Zr2BC (R-3m)

The starting structure is that of HfC (Fm-3m), with Hf replaced by Zr and half of the C replaced by B in one ordered arrangement.

How was it computed?
Quantum ESPRESSO relaxed the cell in PBE, with GBRV 1.5 ultrasoft PBE pseudopotentials, cutoffs of 40 Ry for the orbitals and 320 Ry for the density, and Gaussian smearing of 0.1 eV. A copy was also relaxed with the machine-learned potential PET-OMat-S.

Computing times, on virtual CPUs of a shared server
Method | k-points | One run
PBE (Quantum ESPRESSO) | 13×13×13 | 64 s on 2 CPUs
PET-OMat-S | n/a | under 1 s on 1 CPU
One run is the wall time to compute the 4-atom cell from scratch, at fixed geometry with those k-points, plus any analysis of its bands, orbitals and charges, which differs between methods.

The density of states is a broadened average over interpolated bands, and can be 20% or more from the value at the Fermi level itself. The formation energy's elemental references include diamond-cubic C. The Fermi velocity is from interpolated bands, which at times puts it 10 to 20% too low.

Where are the atoms?
The crystal is trigonal (R-3m). Its primitive cell in extended XYZ format, in Å:
4
Lattice="3.3614 0 0 1.6807 -2.9111 0 0 1.9407 -5.6535" pbc="T T T"
B 0 0 0
C 1.681 0.97 -2.827
Zr 1.681 -0.97 -1.492
Zr 3.361 0 -4.162

What does the calculation predict?
Property | PBE | PET-OMat-S
Formation energy (eV/atom) | −0.663 | −0.660
Volume per atom (Å³) | 13.83 | 13.83
Bulk modulus (GPa) | n/a | 181
Density of states at E_F (states/eV per atom) | 0.43 | n/a
Shear modulus (GPa) | n/a | 98
Debye temperature from elasticity (K) | n/a | 552
Highest phonon at Γ (cm⁻¹) | 602 | 585
Mean Fermi velocity (10⁵ m/s) | 5.5 | n/a

It has no band gap in PBE.

What is known of its stability?
At 0 K, PBE finds no imaginary vibration at the zone centre.